Relaxed structures: Ag3CuAl2

The outermost plane of Ag on both faces of a (110) film of Ag3CuAl2 was replaced by Ir, Pt or Au. The film has 24 atoms in its cell. They relaxed, at the in-plane lattice that an earlier step gave it.

A (110) film of Ag3CuAl2, about 9 Å thick (on the ordered crystal's own axes), relaxed in PBEsol:
24
Lattice="10.1389 0 0 0 4.2444 0 0 0 19.4137" pbc="T T F"
Al 1.808 0 6.429
Al 5.232 0 6.411
Ag 3.535 2.122 6.384
Ag 8.19 0 6.632
Ag 0.083 2.122 6.585
Cu 6.532 2.122 6.575
Al 1.809 2.122 8.582
Al 5.181 2.122 8.598
Ag 8.219 2.122 8.649
Ag 0.106 0 8.665
Ag 3.498 0 8.652
Cu 6.503 0 8.693
Ag 0.106 2.122 10.749
Cu 6.503 2.122 10.721
Al 1.809 0 10.831
Al 5.181 0 10.816
Ag 8.219 0 10.765
Ag 3.498 2.122 10.762
Ag 0.083 0 12.829
Cu 6.532 0 12.838
Ag 8.19 2.122 12.782
Ag 3.535 0 13.03
Al 1.808 2.122 12.985
Al 5.232 2.122 13.003

A (110) film of Ag3CuAl2, about 9 Å thick (on the ordered crystal's own axes), relaxed in r2SCAN:
24
Lattice="10.1389 0 0 0 4.2444 0 0 0 19.4137" pbc="T T F"
Ag 3.542 2.122 6.306
Al 1.83 0 6.419
Al 5.222 0 6.428
Ag 0.082 2.122 6.518
Cu 6.521 2.122 6.542
Ag 8.18 0 6.576
Al 1.818 2.122 8.533
Al 5.173 2.122 8.572
Ag 8.224 2.122 8.629
Ag 0.122 0 8.657
Ag 3.487 0 8.668
Cu 6.494 0 8.705
Ag 3.487 2.122 10.745
Cu 6.494 2.122 10.709
Al 5.173 0 10.842
Ag 8.224 0 10.785
Ag 0.122 2.122 10.757
Al 1.818 0 10.88
Ag 8.18 2.122 12.837
Ag 0.082 0 12.896
Cu 6.521 0 12.871
Al 1.83 2.122 12.995
Al 5.222 2.122 12.986
Ag 3.542 0 13.107

A (110) film of Ag3CuAl2, about 9 Å thick (on the ordered crystal's own axes), with Ir for the outermost Ag, relaxed in PBEsol:
24
Lattice="10.1389 0 0 0 4.2444 0 0 0 19.6455" pbc="T T F"
Al 4.88 0 6.423
Al 1.815 0 6.546
Cu 6.298 2.122 6.48
Ag 8.059 0 6.628
Ir 0.509 2.122 6.898
Ir 3.512 2.122 6.876
Ag 8.238 2.122 8.415
Al 5.293 2.122 8.65
Ag 3.62 0 8.849
Ag 10.078 0 8.805
Al 1.843 2.122 8.803
Cu 6.688 0 8.977
Cu 6.688 2.122 10.669
Al 1.843 0 10.843
Ag 3.62 2.122 10.796
Ag 10.078 2.122 10.841
Al 5.293 0 10.996
Ag 8.238 0 11.23
Ir 0.509 0 12.747
Ir 3.512 0 12.77
Ag 8.059 2.122 13.017
Al 1.815 2.122 13.1
Cu 6.298 0 13.166
Al 4.88 2.122 13.222

A (110) film of Ag3CuAl2, about 9 Å thick (on the ordered crystal's own axes), with Ir for the outermost Ag, relaxed in r2SCAN:
24
Lattice="10.1389 0 0 0 4.2444 0 0 0 19.6455" pbc="T T F"
Cu 6.152 2.122 6.193
Al 4.803 0 6.264
Ag 7.741 0 6.448
Al 1.878 0 6.554
Ir 3.525 2.122 6.848
Ir 0.594 2.122 6.919
Ag 8.224 2.122 8.18
Al 5.419 2.122 8.509
Ag 10.022 0 8.795
Al 1.916 2.122 8.826
Ag 3.773 0 8.856
Cu 6.786 0 9.094
Cu 6.786 2.122 10.552
Al 1.916 0 10.819
Ag 3.773 2.122 10.789
Ag 10.022 2.122 10.85
Al 5.419 0 11.136
Ag 8.224 0 11.465
Ir 0.594 0 12.726
Ir 3.525 0 12.797
Al 1.878 2.122 13.092
Ag 7.741 2.122 13.197
Al 4.803 2.122 13.382
Cu 6.152 0 13.453

A (110) film of Ag3CuAl2, about 9 Å thick (on the ordered crystal's own axes), with Pt for the outermost Ag, relaxed in PBEsol:
24
Lattice="10.1389 0 0 0 4.2444 0 0 0 19.6455" pbc="T T F"
Al 4.994 0 6.508
Al 1.811 0 6.577
Cu 6.371 2.122 6.648
Ag 8.235 0 6.699
Pt 3.514 2.122 6.84
Pt 0.438 2.122 6.863
Ag 8.197 2.122 8.631
Cu 6.562 0 8.735
Ag 3.543 0 8.822
Ag 10.112 0 8.825
Al 1.803 2.122 8.803
Al 5.252 2.122 8.756
Al 1.803 0 10.843
Ag 3.543 2.122 10.824
Ag 10.112 2.122 10.82
Al 5.252 0 10.889
Cu 6.562 2.122 10.91
Ag 8.197 0 11.015
Pt 0.438 0 12.782
Pt 3.514 0 12.806
Ag 8.235 2.122 12.947
Cu 6.371 0 12.998
Al 1.811 2.122 13.068
Al 4.994 2.122 13.138

A (110) film of Ag3CuAl2, about 9 Å thick (on the ordered crystal's own axes), with Pt for the outermost Ag, relaxed in r2SCAN:
24
Lattice="10.1389 0 0 0 4.2444 0 0 0 19.6455" pbc="T T F"
Al 1.842 0 6.542
Al 4.98 0 6.493
Ag 8.23 0 6.641
Cu 6.349 2.122 6.631
Pt 0.475 2.122 6.81
Pt 3.53 2.122 6.816
Ag 8.193 2.122 8.611
Cu 6.551 0 8.709
Ag 3.526 0 8.821
Ag 10.114 0 8.808
Al 1.793 2.122 8.78
Al 5.249 2.122 8.758
Ag 3.526 2.122 10.824
Ag 10.114 2.122 10.838
Al 1.793 0 10.866
Al 5.249 0 10.887
Cu 6.551 2.122 10.936
Ag 8.193 0 11.035
Pt 0.475 0 12.835
Pt 3.53 0 12.829
Cu 6.349 0 13.015
Ag 8.23 2.122 13.004
Al 1.842 2.122 13.103
Al 4.98 2.122 13.153

A (110) film of Ag3CuAl2, about 9 Å thick (on the ordered crystal's own axes), with Au for the outermost Ag, relaxed in PBEsol:
24
Lattice="10.1389 0 0 0 4.2444 0 0 0 19.6455" pbc="T T F"
Al 5.116 0 6.427
Al 1.775 0 6.512
Au 3.579 2.122 6.622
Ag 8.29 0 6.67
Au 0.162 2.122 6.749
Cu 6.489 2.122 6.746
Cu 6.507 0 8.576
Al 1.805 2.122 8.702
Ag 0.08 0 8.821
Ag 3.479 0 8.763
Al 5.238 2.122 8.835
Ag 8.174 2.122 8.794
Al 5.238 0 10.81
Ag 0.08 2.122 10.825
Al 1.805 0 10.943
Ag 8.174 0 10.851
Ag 3.479 2.122 10.883
Cu 6.507 2.122 11.069
Au 0.162 0 12.896
Cu 6.489 0 12.9
Au 3.579 0 13.024
Ag 8.29 2.122 12.975
Al 1.775 2.122 13.133
Al 5.116 2.122 13.219

A (110) film of Ag3CuAl2, about 9 Å thick (on the ordered crystal's own axes), with Au for the outermost Ag, relaxed in r2SCAN:
24
Lattice="10.1389 0 0 0 4.2444 0 0 0 19.6455" pbc="T T F"
Al 5.092 0 6.402
Al 1.8 0 6.487
Ag 8.291 0 6.606
Au 3.587 2.122 6.578
Au 0.189 2.122 6.684
Cu 6.457 2.122 6.729
Cu 6.498 0 8.534
Al 1.808 2.122 8.664
Ag 0.091 0 8.813
Ag 3.465 0 8.765
Al 5.242 2.122 8.847
Ag 8.176 2.122 8.776
Al 5.242 0 10.799
Ag 0.091 2.122 10.833
Ag 8.176 0 10.869
Ag 3.465 2.122 10.881
Al 1.808 0 10.982
Cu 6.498 2.122 11.112
Cu 6.457 0 12.916
Au 0.189 0 12.962
Ag 8.291 2.122 13.04
Au 3.587 0 13.067
Al 1.8 2.122 13.158
Al 5.092 2.122 13.243
